Relaxed structures: Pb2ZrTiO6

A uniaxial stress strained Pb2ZrTiO6 along [100]. Positive strain is tensile. Indices refer to the conventional cell of the ordered crystal (I4mm). On the tetragonal axes of the simpler crystal in which Ti and Zr aren't told apart, [100] is of the type <110>. The atoms and the rest of the lattice relaxed, so that the only stress is the imposed one.

Pb2ZrTiO6 (I4mm), relaxed in PBE (Quantum ESPRESSO):
{"group": "I4mm", "cell": {"a": 5.695, "c": 8.654}, "sites": [["O", "2a", 0, 0, 0.5113], ["O", "2a", 0, 0, 0.9938], ["O", "8c", 0.2429, 0.2429, 0.7453], ["Pb", "4b", 0, 0.5, 0.0646], ["Ti", "2a", 0, 0, 0.786], ["Zr", "2a", 0, 0, 0.2886]]}

Pb2ZrTiO6 (I4mm), -1% uniaxial strain along [100], relaxed in PBE (Quantum ESPRESSO):
{"group": "Imm2", "cell": {"a": 5.637, "b": 5.668, "c": 8.887}, "sites": [["O", "2a", 0, 0, 0.0104], ["O", "2a", 0, 0, 0.4917], ["O", "8e", 0.2431, 0.2429, 0.2563], ["Pb", "2b", 0, 0.5, 0.432], ["Pb", "2b", 0, 0.5, 0.9318], ["Ti", "2a", 0, 0, 0.2112], ["Zr", "2a", 0, 0, 0.7073]]}

Pb2ZrTiO6 (I4mm), +1% uniaxial strain along [100], relaxed in PBE (Quantum ESPRESSO):
{"group": "Imm2", "cell": {"a": 5.701, "b": 5.751, "c": 8.534}, "sites": [["O", "2a", 0, 0, 0.5129], ["O", "2a", 0, 0, 0.9957], ["O", "8e", 0.2431, 0.2427, 0.7463], ["Pb", "2b", 0, 0.5, 0.0634], ["Pb", "2b", 0, 0.5, 0.5627], ["Ti", "2a", 0, 0, 0.7841], ["Zr", "2a", 0, 0, 0.2863]]}

Pb2ZrTiO6 (I4mm), +2% uniaxial strain along [100], relaxed in PBE (Quantum ESPRESSO):
{"group": "Imm2", "cell": {"a": 5.7, "b": 5.808, "c": 8.449}, "sites": [["O", "2a", 0, 0, 0.514], ["O", "2a", 0, 0, 0.9967], ["O", "8e", 0.2434, 0.2426, 0.747], ["Pb", "2b", 0, 0.5, 0.0628], ["Pb", "2b", 0, 0.5, 0.5616], ["Ti", "2a", 0, 0, 0.7825], ["Zr", "2a", 0, 0, 0.2846]]}

Pb2ZrTiO6 (I4mm), +2% uniaxial strain along [100], other dimensions held, relaxed in PBE (Quantum ESPRESSO):
{"group": "Imm2", "cell": {"a": 5.694, "b": 5.808, "c": 8.655}, "sites": [["O", "2a", 0, 0, 0.5102], ["O", "2a", 0, 0, 0.9919], ["O", "8e", 0.2435, 0.2428, 0.7451], ["Pb", "2b", 0, 0.5, 0.0678], ["Pb", "2b", 0, 0.5, 0.5667], ["Ti", "2a", 0, 0, 0.785], ["Zr", "2a", 0, 0, 0.2881]]}
